Computed properties of Nb2Ru5Ni (Pmmm)

Nb2Ru5Ni was built from Nb2Ru5Co (Pmmm; itself made from NbRu3 by substitution) by replacing Co by Ni.

Structure relaxed by r2SCAN in the program VASP. Relaxed separately: the machine-learned potential PET-OMat-S.

Computing times, on virtual CPUs of a shared Intel Xeon server
Method | k-points | One run
r2SCAN (VASP) | 11×10×5 | not given
r2SCAN (GPAW) | 11×10×5 | 12 min on 8 CPUs
PET-OMat-S | n/a | under 1 s on 1 CPU
One run is the wall time to compute the 8-atom cell from scratch, at fixed geometry with those k-points, plus any analysis of its bands, orbitals and charges, which differs between methods.

The properties listed below are for a state with no moment on Ni. The density of states is a broadened average over interpolated bands, and can be 20% or more from the value at the Fermi level itself.

{"space_group": "Pmmm (No. 47)", "abc_angstrom": [3.834, 3.848, 7.666], "angles": [90, 90, 90], "sites": [["Ni", "1e", 0, 0.5, 0], ["Nb", "2q", 0, 0, 0.2488], ["Ru", "2t", 0.5, 0.5, 0.2425], ["Ru", "1b", 0.5, 0, 0], ["Ru", "1g", 0, 0.5, 0.5], ["Ru", "1d", 0.5, 0, 0.5]]}

Formation energy (eV/atom): r2SCAN gives −0.195, PET-OMat-S gives −0.144
Volume per atom (Å³): r2SCAN gives 14.14, PET-OMat-S gives 14.44
Bulk modulus (GPa): PET-OMat-S gives 249
Density of states at E_F (states/eV per atom): r2SCAN gives 0.89

It has no band gap in r2SCAN, and the states at the Fermi level are mainly Ru d.

At 0 K, PET-OMat-S finds no imaginary vibration in a supercell of 32 atoms.